Relaxed structures: Ga2AlSb3

In Ga2AlSb3, every Al atom was replaced by B or In. Each began in the structure of Ga2AlSb3, and the atoms and the lattice relaxed within its symmetry.

Ga2BSb3 (P3m1), relaxed in PBEsol (GPAW):
{"group": "P3m1", "cell": {"a": 4.107, "c": 10.196}, "sites": [["B", "1b", "1/3", "2/3", 0.3364], ["Ga", "1a", 0, 0, 0.0124], ["Ga", "1c", "2/3", "1/3", 0.6572], ["Sb", "1a", 0, 0, 0.2709], ["Sb", "1b", "1/3", "2/3", 0.559], ["Sb", "1c", "2/3", "1/3", 0.914]]}
